Monoclinic Ti2W2C3 from first principles

The starting structure is a calculated one, made by putting other elements into a structure from the Materials Project or the Crystallography Open Database and relaxing it with the learned potential PET-OMat.

Method
The geometry is from r2SCAN (our DFT code, 500 eV cutoff) under symmetry constraints. Values from PBEsol (our DFT code) and the machine-learned potential MACE-MPA-0 follow a separate relaxation.

Computing times, on virtual CPUs of a shared AMD EPYC server
Method | k-points | One run
r2SCAN (our DFT code) | 13×13×7 | 1.7 min on 1 CPU
r2SCAN (VASP) | 13×13×7 | not given
PBEsol (our DFT code) | 13×13×7 | 64 s on 1 CPU
r2SCAN+SOC (our DFT code) | 13×13×7 | 1.8 min on 2 CPUs
HSE06 (our DFT code) | 12×12×7 | 53 s on 8 CPUs
HISS (our DFT code) | 12×12×7 | 56 s on 8 CPUs
MACE-MPA-0 | n/a | under 1 s on 1 CPU
PBEsol+DMFT (w2dynamics) | 12×6×12 | not given
One run is the wall time to compute the 7-atom cell from scratch, at fixed geometry with those k-points, plus any analysis of its bands, orbitals and charges, which differs between methods. DMFT's k-points and times are for primitive cells, which can have fewer atoms, and one run covers its bands and all the iterations of its loop.

The formation energy's elemental references include diamond-cubic C. The density of states is a broadened average over interpolated bands, and can be 20% or more from the value at the Fermi level itself.

Structure
The crystal is monoclinic (C2/m). Its primitive cell in POSCAR format:
Ti2W2C3
1.0
5.0298 -1.5189 -0.0037
5.0298 1.5189 -0.0037
-1.0146 0 5.1512
C Ti W
3 2 2
Direct
0 0 0
0.2518 0.2518 0.7531
0.7482 0.7482 0.2469
0.3739 0.3739 0.1255
0.6261 0.6261 0.8745
0.129 0.129 0.3652
0.871 0.871 0.6348

Stability
At 0 K, PBEsol finds no imaginary vibration at the zone centre.

Properties
Property | Method and value
Formation energy (eV/atom) | r2SCAN gives −0.633, PBEsol gives −0.608, MACE-MPA-0 gives −0.561
Volume per atom (Å³) | r2SCAN gives 11.24, PBEsol gives 11.05, MACE-MPA-0 gives 11.41
Bulk modulus (GPa) | PBEsol gives 268, MACE-MPA-0 gives 255
Density of states at E_F (states/eV per atom) | r2SCAN gives 0.33, PBEsol gives 0.34
Shear modulus (GPa) | PBEsol gives 173, MACE-MPA-0 gives 135

It has no band gap in r2SCAN, and the states at the Fermi level are mainly W d and Ti d. It has none in HSE06 or HISS either. Dynamical mean-field theory (PBEsol+DMFT in w2dynamics; U = 3.7 eV and J = 0.57 eV on Ti d) describes the paramagnet at 600 K. Such results depend on U and J. The paramagnet is a Fermi liquid. It has a mass enhancement of 1.0 and no large unscreened d moment.